Relaxed structures: TiTa

In TiTa, every Ti atom was replaced by Sc, Mn or Ga. Each began in the structure of TiTa, and the atoms and the lattice relaxed within its symmetry.

TiTa (Pmmn), unstable to distortion according to a learned potential, relaxed in PBE (VASP):
{"group": "Pmmn", "origin": 2, "cell": {"a": 2.777, "b": 4.766, "c": 5.418}, "sites": [["Ta", "2a", 0.25, 0.25, 0.6214], ["Ti", "2b", 0.25, 0.75, 0.8958]]}

TiTa (Pmmn), unstable to distortion according to a learned potential, relaxed in r2SCAN (GPAW):
{"group": "Pmmn", "origin": 2, "cell": {"a": 2.768, "b": 4.754, "c": 5.413}, "sites": [["Ta", "2a", 0.25, 0.25, 0.6224], ["Ti", "2b", 0.25, 0.75, 0.8951]]}

ScTa (Pmmn), relaxed in PBE (VASP):
{"group": "Pmmn", "origin": 2, "cell": {"a": 3.022, "b": 4.921, "c": 5.535}, "sites": [["Sc", "2b", 0.25, 0.75, 0.8976], ["Ta", "2a", 0.25, 0.25, 0.5765]]}

ScTa (Pmmn), relaxed in PBEsol (SIESTA):
{"group": "Pmmn", "origin": 2, "cell": {"a": 2.967, "b": 4.857, "c": 5.466}, "sites": [["Sc", "2b", 0.25, 0.75, 0.8957], ["Ta", "2a", 0.25, 0.25, 0.5795]]}

MnTa (Pmmn), spin-polarized, not the ground state, unstable to distortion according to a learned potential, relaxed in PBE (VASP) (doubtful):
{"group": "Pmmn", "origin": 2, "cell": {"a": 2.713, "b": 4.573, "c": 5.076}, "sites": [["Mn", "2b", 0.25, 0.75, 0.8905], ["Ta", "2a", 0.25, 0.25, 0.6342]]}

MnTa (Pmmn), spin-polarized, not the ground state, unstable to distortion according to a learned potential, relaxed in PBEsol (SIESTA):
{"group": "Pmmn", "origin": 2, "cell": {"a": 2.659, "b": 4.507, "c": 4.963}, "sites": [["Mn", "2b", 0.25, 0.75, 0.883], ["Ta", "2a", 0.25, 0.25, 0.6384]]}

GaTa (Cmmm), relaxed in PBE (VASP):
{"group": "Cmmm", "cell": {"a": 3.592, "b": 4.41, "c": 4.232}, "sites": [["Ga", "2b", 0, 0.5, 0], ["Ta", "2d", 0, 0, 0.5]]}

GaTa (Cmmm), relaxed in r2SCAN (GPAW):
{"group": "Cmmm", "cell": {"a": 3.617, "b": 4.357, "c": 4.178}, "sites": [["Ga", "2b", 0, 0.5, 0], ["Ta", "2d", 0, 0, 0.5]]}

GaTa (Pmmn), held on the lattice of TiTa, relaxed in PBE (VASP):
{"group": "Pmmn", "origin": 2, "cell": {"a": 2.777, "b": 4.766, "c": 5.417}, "sites": [["Ga", "2b", 0.25, 0.75, 0.9013], ["Ta", "2a", 0.25, 0.25, 0.6083]]}

GaTa (Pmmn), held on the lattice of TiTa, relaxed in PBEsol (SIESTA):
{"group": "Pmmn", "origin": 2, "cell": {"a": 2.732, "b": 4.702, "c": 5.375}, "sites": [["Ga", "2b", 0.25, 0.75, 0.9007], ["Ta", "2a", 0.25, 0.25, 0.6093]]}
